YLu3Ni4Sb4 (P-43m)

This crystal was derived from LuNiSb (F-43m) by replacing 25% of the Lu by Y in an ordered pattern.

Method
We optimised the atoms and lattice with plane-wave r2SCAN in our DFT code, keeping the symmetry. For comparison we relaxed it with PBEsol (our DFT code) and the machine-learned potential PET-OMat-S.

Computing times, on virtual CPUs of a shared Intel Xeon (Granite Rapids) server
Method | k-points | One run
r2SCAN (our DFT code) | 4×4×4 | 3.4 min on 1 CPU
PBEsol (our DFT code) | 4×4×4 | 1.7 min on 1 CPU
HSE06 (VASP) | 2×2×2 | not given
PET-OMat-S | n/a | under 1 s on 1 CPU
One run is the wall time to compute the 12-atom cell from scratch, at fixed geometry with those k-points, plus any analysis of its bands, orbitals and charges, which differs between methods.

The properties listed below are for a state with no moment on Ni. A review of the runs doubts the band gap from HSE06 (VASP), as the run may have ended in a false, metastable or unconverged electronic or spin state.

Structure
The crystal is cubic, P-43m (No. 215), with a = 6.252 Å. Its sites are Ni 4e (0.248, 0.248, 0.248); Sb 1a (0, 0, 0), 3c (0, 1/2, 1/2); Y 1b (1/2, 1/2, 1/2); Lu 3d (0, 0, 1/2).

Properties
Property | Method and value
Band gap (eV) | r2SCAN gives 0.33, PBEsol gives 0.24
Formation energy (eV/atom) | r2SCAN gives −0.970, PBEsol gives −0.911, PET-OMat-S gives −0.885
Volume per atom (Å³) | r2SCAN gives 20.36, PBEsol gives 19.88, PET-OMat-S gives 20.65
Bulk modulus (GPa) | PBEsol gives 106, PET-OMat-S gives 91
Harmonic-mean electron mass (m_e) | r2SCAN gives 0.706
Harmonic-mean hole mass (m_e) | r2SCAN gives 0.21
Shear modulus (GPa) | PBEsol gives 67, PET-OMat-S gives 64
Debye temperature from elasticity (K) | PBEsol gives 326, PET-OMat-S gives 321

In r2SCAN the gap is direct in this ordered cell; the valence edge is mainly Lu d and Y d; the conduction edge is mainly Ni d and Lu d.

Stability
At 0 K, r2SCAN finds no imaginary vibration at the zone centre.